Relaxed structures: Sr2Pd4P3Sb

In Sr2Pd4P3Sb, one Sb atom in 4 was replaced by Cd, Sn or Pb. All runs used one cell of 40 atoms, in which the atoms and the lattice relaxed.

Sr2Pd4P3Sb (P-4m2), relaxed in r2SCAN+SOC:
{"group": "P-4m2", "cell": {"a": 4.346, "c": 10.264}, "sites": [["P", "1d", 0, 0, 0.5], ["P", "2g", 0, 0.5, 0.1232], ["Pd", "1a", 0, 0, 0], ["Pd", "1b", 0.5, 0.5, 0], ["Pd", "2g", 0, 0.5, 0.356], ["Sb", "1c", 0.5, 0.5, 0.5], ["Sr", "2g", 0, 0.5, 0.7617]]}

Sr2Pd4P3Sb (P-4m2), relaxed in HSE06:
{"group": "P-4m2", "cell": {"a": 4.326, "c": 10.267}, "sites": [["P", "1d", 0, 0, 0.5], ["P", "2g", 0, 0.5, 0.1211], ["Pd", "1a", 0, 0, 0], ["Pd", "1b", 0.5, 0.5, 0], ["Pd", "2g", 0, 0.5, 0.3545], ["Sb", "1c", 0.5, 0.5, 0.5], ["Sr", "2g", 0, 0.5, 0.7623]]}

Sr2Pd4P3Sb (P-4m2), relaxed in HISS:
{"group": "P-4m2", "cell": {"a": 4.332, "c": 10.191}, "sites": [["P", "1d", 0, 0, 0.5], ["P", "2g", 0, 0.5, 0.1176], ["Pd", "1a", 0, 0, 0], ["Pd", "1b", 0.5, 0.5, 0], ["Pd", "2g", 0, 0.5, 0.354], ["Sb", "1c", 0.5, 0.5, 0.5], ["Sr", "2g", 0, 0.5, 0.7619]]}

Cd substituting for Sb in Sr2Pd4P3Sb (P-4m2), 1 in 4, relaxed in r2SCAN:
{"group": "I-4m2", "cell": {"a": 8.653, "c": 20.606}, "sites": [["Cd", "2d", 0, 0.5, 0.75], ["P", "8h", 0.2414, 0.2586, 0.75], ["P", "8i", 0, 0.2493, 0.4381], ["P", "8i", 0, 0.2507, 0.9393], ["Pd", "2a", 0, 0, 0], ["Pd", "2b", 0, 0, 0.5], ["Pd", "4f", 0, 0.5, 0.0012], ["Pd", "8g", 0.25, 0.25, 0], ["Pd", "8i", 0, 0.2482, 0.8249], ["Pd", "8i", 0, 0.2493, 0.3214], ["Sb", "2c", 0, 0.5, 0.25], ["Sb", "4e", 0, 0, 0.25], ["Sr", "8i", 0, 0.2497, 0.6191], ["Sr", "8i", 0, 0.2511, 0.1197]]}

Cd substituting for Sb in Sr2Pd4P3Sb (P-4m2), 1 in 4, relaxed in PBEsol:
{"group": "I-4m2", "cell": {"a": 8.542, "c": 20.524}, "sites": [["Cd", "2c", 0, 0.5, 0.25], ["P", "8h", 0.2423, 0.2577, 0.25], ["P", "8i", 0, 0.2491, 0.938], ["P", "8i", 0, 0.2505, 0.4392], ["Pd", "2a", 0, 0, 0], ["Pd", "2b", 0, 0, 0.5], ["Pd", "4f", 0, 0.5, 0.5011], ["Pd", "8g", 0.2496, 0.2496, 0], ["Pd", "8i", 0, 0.2477, 0.3251], ["Pd", "8i", 0, 0.2493, 0.8222], ["Sb", "2d", 0, 0.5, 0.75], ["Sb", "4e", 0, 0, 0.2499], ["Sr", "8i", 0, 0.2505, 0.1193], ["Sr", "8i", 0, 0.2511, 0.6195]]}

Cd substituting for Sb in Sr2Pd4P3Sb (P-4m2), 1 in 4, relaxed in r2SCAN+SOC:
{"group": "I-4m2", "cell": {"a": 8.651, "c": 20.617}, "sites": [["Cd", "2c", 0, 0.5, 0.25], ["P", "8h", 0.2412, 0.2588, 0.25], ["P", "8i", 0, 0.2492, 0.938], ["P", "8i", 0, 0.2506, 0.4392], ["Pd", "2a", 0, 0, 0], ["Pd", "2b", 0, 0, 0.5], ["Pd", "4f", 0, 0.5, 0.5012], ["Pd", "8g", 0.25, 0.25, 0.5], ["Pd", "8i", 0, 0.2482, 0.3248], ["Pd", "8i", 0, 0.2493, 0.8214], ["Sb", "2d", 0, 0.5, 0.75], ["Sb", "4e", 0, 0, 0.25], ["Sr", "8i", 0, 0.2497, 0.1191], ["Sr", "8i", 0, 0.2512, 0.6197]]}

Cd substituting for Sb in Sr2Pd4P3Sb (P-4m2), 1 in 4, relaxed in HSE06:
{"group": "I-4m2", "cell": {"a": 8.65, "c": 20.486}, "sites": [["Cd", "2c", 0, 0.5, 0.25], ["P", "8h", 0.2428, 0.2572, 0.25], ["P", "8i", 0, 0.2494, 0.9399], ["P", "8i", 0, 0.2504, 0.4411], ["Pd", "2a", 0, 0, 0], ["Pd", "2b", 0, 0, 0.5], ["Pd", "4f", 0, 0.5, 0.5015], ["Pd", "8g", 0.2499, 0.2499, 0], ["Pd", "8i", 0, 0.2472, 0.3259], ["Pd", "8i", 0, 0.2495, 0.8218], ["Sb", "2d", 0, 0.5, 0.75], ["Sb", "4e", 0, 0, 0.2499], ["Sr", "8i", 0, 0.2492, 0.119], ["Sr", "8i", 0, 0.2512, 0.6196]]}

Cd substituting for Sb in Sr2Pd4P3Sb (P-4m2), 1 in 4, relaxed in HISS:
{"group": "I-4m2", "cell": {"a": 8.639, "c": 20.415}, "sites": [["Cd", "2d", 0, 0.5, 0.75], ["P", "8h", 0.2423, 0.2577, 0.75], ["P", "8i", 0, 0.2496, 0.4407], ["P", "8i", 0, 0.2503, 0.9422], ["Pd", "2a", 0, 0, 0], ["Pd", "2b", 0, 0, 0.5], ["Pd", "4f", 0, 0.5, 0.0014], ["Pd", "8g", 0.2494, 0.2494, 0.5], ["Pd", "8i", 0, 0.2474, 0.8266], ["Pd", "8i", 0, 0.2494, 0.3217], ["Sb", "2c", 0, 0.5, 0.25], ["Sb", "4e", 0, 0, 0.2499], ["Sr", "8i", 0, 0.2486, 0.6191], ["Sr", "8i", 0, 0.2513, 0.1196]]}

Sn substituting for Sb in Sr2Pd4P3Sb (P-4m2), 1 in 4, relaxed in r2SCAN:
{"group": "I-4m2", "cell": {"a": 8.668, "c": 20.614}, "sites": [["P", "8h", 0.2462, 0.2538, 0.75], ["P", "8i", 0, 0.2499, 0.438], ["P", "8i", 0, 0.2502, 0.9389], ["Pd", "2a", 0, 0, 0], ["Pd", "2b", 0, 0, 0.5], ["Pd", "4f", 0, 0.5, 0.0007], ["Pd", "8g", 0.25, 0.25, 0], ["Pd", "8i", 0, 0.2496, 0.3218], ["Pd", "8i", 0, 0.2509, 0.8233], ["Sb", "2c", 0, 0.5, 0.25], ["Sb", "4e", 0, 0, 0.2496], ["Sn", "2d", 0, 0.5, 0.75], ["Sr", "8i", 0, 0.249, 0.6186], ["Sr", "8i", 0, 0.2504, 0.1193]]}

Sn substituting for Sb in Sr2Pd4P3Sb (P-4m2), 1 in 4, relaxed in PBEsol:
{"group": "I-4m2", "cell": {"a": 8.565, "c": 20.49}, "sites": [["P", "8h", 0.247, 0.253, 0.75], ["P", "8i", 0, 0.2498, 0.4382], ["P", "8i", 0, 0.2501, 0.9389], ["Pd", "2a", 0, 0, 0], ["Pd", "2b", 0, 0, 0.5], ["Pd", "4f", 0, 0.5, 0.0006], ["Pd", "8g", 0.2498, 0.2498, 0.5], ["Pd", "8i", 0, 0.2497, 0.3226], ["Pd", "8i", 0, 0.2504, 0.8237], ["Sb", "2c", 0, 0.5, 0.25], ["Sb", "4e", 0, 0, 0.2498], ["Sn", "2d", 0, 0.5, 0.75], ["Sr", "8i", 0, 0.2493, 0.6187], ["Sr", "8i", 0, 0.2503, 0.1193]]}

Sn substituting for Sb in Sr2Pd4P3Sb (P-4m2), 1 in 4, relaxed in r2SCAN+SOC:
{"group": "I-4m2", "cell": {"a": 8.668, "c": 20.606}, "sites": [["P", "8h", 0.2462, 0.2538, 0.25], ["P", "8i", 0, 0.2499, 0.938], ["P", "8i", 0, 0.2501, 0.4388], ["Pd", "2a", 0, 0, 0], ["Pd", "2b", 0, 0, 0.5], ["Pd", "4f", 0, 0.5, 0.5007], ["Pd", "8g", 0.2499, 0.2499, 0.5], ["Pd", "8i", 0, 0.2496, 0.8218], ["Pd", "8i", 0, 0.2509, 0.3232], ["Sb", "2d", 0, 0.5, 0.75], ["Sb", "4e", 0, 0, 0.2503], ["Sn", "2c", 0, 0.5, 0.25], ["Sr", "8i", 0, 0.2491, 0.1186], ["Sr", "8i", 0, 0.2504, 0.6194]]}

Sn substituting for Sb in Sr2Pd4P3Sb (P-4m2), 1 in 4, relaxed in HSE06:
{"group": "I-4m2", "cell": {"a": 8.631, "c": 20.618}, "sites": [["P", "8h", 0.2468, 0.2532, 0.25], ["P", "8i", 0, 0.25, 0.939], ["P", "8i", 0, 0.2503, 0.4398], ["Pd", "2a", 0, 0, 0], ["Pd", "2b", 0, 0, 0.5], ["Pd", "4f", 0, 0.5, 0.5006], ["Pd", "8g", 0.2497, 0.2497, 0.5], ["Pd", "8i", 0, 0.2497, 0.8224], ["Pd", "8i", 0, 0.2505, 0.324], ["Sb", "2d", 0, 0.5, 0.75], ["Sb", "4e", 0, 0, 0.2502], ["Sn", "2c", 0, 0.5, 0.25], ["Sr", "8i", 0, 0.2488, 0.1183], ["Sr", "8i", 0, 0.2504, 0.6191]]}

Sn substituting for Sb in Sr2Pd4P3Sb (P-4m2), 1 in 4, relaxed in HISS:
{"group": "I-4m2", "cell": {"a": 8.64, "c": 20.467}, "sites": [["P", "8h", 0.2466, 0.2534, 0.25], ["P", "8i", 0, 0.2498, 0.9404], ["P", "8i", 0, 0.2503, 0.4413], ["Pd", "2a", 0, 0, 0], ["Pd", "2b", 0, 0, 0.5], ["Pd", "4f", 0, 0.5, 0.5007], ["Pd", "8g", 0.2498, 0.2498, 0.5], ["Pd", "8i", 0, 0.2497, 0.8225], ["Pd", "8i", 0, 0.2509, 0.3243], ["Sb", "2d", 0, 0.5, 0.75], ["Sb", "4e", 0, 0, 0.2504], ["Sn", "2c", 0, 0.5, 0.25], ["Sr", "8i", 0, 0.2485, 0.1184], ["Sr", "8i", 0, 0.2505, 0.6193]]}

Pb substituting for Sb in Sr2Pd4P3Sb (P-4m2), 1 in 4, relaxed in r2SCAN:
{"group": "I-4m2", "cell": {"a": 8.678, "c": 20.668}, "sites": [["P", "8h", 0.2497, 0.2503, 0.25], ["P", "8i", 0, 0.2497, 0.9382], ["P", "8i", 0, 0.2512, 0.4397], ["Pb", "2c", 0, 0.5, 0.25], ["Pd", "2a", 0, 0, 0], ["Pd", "2b", 0, 0, 0.5], ["Pd", "4f", 0, 0.5, 0.5005], ["Pd", "8g", 0.2496, 0.2496, 0.5], ["Pd", "8i", 0, 0.2437, 0.3255], ["Pd", "8i", 0, 0.2496, 0.822], ["Sb", "2d", 0, 0.5, 0.75], ["Sb", "4e", 0, 0, 0.2497], ["Sr", "8i", 0, 0.2493, 0.1184], ["Sr", "8i", 0, 0.2514, 0.6189]]}

Pb substituting for Sb in Sr2Pd4P3Sb (P-4m2), 1 in 4, relaxed in PBEsol:
{"group": "I-4m2", "cell": {"a": 8.574, "c": 20.553}, "sites": [["P", "8h", 0.2499, 0.2501, 0.25], ["P", "8i", 0, 0.2497, 0.9383], ["P", "8i", 0, 0.2508, 0.4396], ["Pb", "2c", 0, 0.5, 0.25], ["Pd", "2a", 0, 0, 0], ["Pd", "2b", 0, 0, 0.5], ["Pd", "4f", 0, 0.5, 0.5004], ["Pd", "8g", 0.2499, 0.2499, 0], ["Pd", "8i", 0, 0.2438, 0.3257], ["Pd", "8i", 0, 0.2499, 0.8228], ["Sb", "2d", 0, 0.5, 0.75], ["Sb", "4e", 0, 0, 0.2496], ["Sr", "8i", 0, 0.2496, 0.1185], ["Sr", "8i", 0, 0.2512, 0.6188]]}

Pb substituting for Sb in Sr2Pd4P3Sb (P-4m2), 1 in 4, relaxed in r2SCAN+SOC:
{"group": "I-4m2", "cell": {"a": 8.681, "c": 20.646}, "sites": [["P", "8h", 0.2499, 0.2501, 0.75], ["P", "8i", 0, 0.2496, 0.9382], ["P", "8i", 0, 0.251, 0.4395], ["Pb", "2c", 0, 0.5, 0.25], ["Pd", "2a", 0, 0, 0], ["Pd", "2b", 0, 0, 0.5], ["Pd", "4f", 0, 0.5, 0.5004], ["Pd", "8g", 0.2498, 0.2498, 0.5], ["Pd", "8i", 0, 0.244, 0.3252], ["Pd", "8i", 0, 0.2498, 0.822], ["Sb", "2d", 0, 0.5, 0.75], ["Sb", "4e", 0, 0, 0.2497], ["Sr", "8i", 0, 0.2496, 0.1186], ["Sr", "8i", 0, 0.2512, 0.6189]]}

Pb substituting for Sb in Sr2Pd4P3Sb (P-4m2), 1 in 4, relaxed in HSE06:
{"group": "I-4m2", "cell": {"a": 8.649, "c": 20.647}, "sites": [["P", "8h", 0.2499, 0.2501, 0.75], ["P", "8i", 0, 0.25, 0.9392], ["P", "8i", 0, 0.2519, 0.441], ["Pb", "2c", 0, 0.5, 0.25], ["Pd", "2a", 0, 0, 0], ["Pd", "2b", 0, 0, 0.5], ["Pd", "4f", 0, 0.5, 0.5006], ["Pd", "8g", 0.2493, 0.2493, 0.5], ["Pd", "8i", 0, 0.243, 0.3265], ["Pd", "8i", 0, 0.2495, 0.8225], ["Sb", "2d", 0, 0.5, 0.75], ["Sb", "4e", 0, 0, 0.2497], ["Sr", "8i", 0, 0.249, 0.1181], ["Sr", "8i", 0, 0.2519, 0.6187]]}

Pb substituting for Sb in Sr2Pd4P3Sb (P-4m2), 1 in 4, relaxed in HISS:
{"group": "I-4m2", "cell": {"a": 8.659, "c": 20.504}, "sites": [["P", "8h", 0.2498, 0.2502, 0.25], ["P", "8i", 0, 0.2502, 0.9405], ["P", "8i", 0, 0.2522, 0.4426], ["Pb", "2c", 0, 0.5, 0.25], ["Pd", "2a", 0, 0, 0], ["Pd", "2b", 0, 0, 0.5], ["Pd", "4f", 0, 0.5, 0.5008], ["Pd", "8g", 0.2495, 0.2495, 0.5], ["Pd", "8i", 0, 0.2429, 0.3272], ["Pd", "8i", 0, 0.2493, 0.8224], ["Sb", "2d", 0, 0.5, 0.75], ["Sb", "4e", 0, 0, 0.2499], ["Sr", "8i", 0, 0.2487, 0.1183], ["Sr", "8i", 0, 0.2522, 0.619]]}
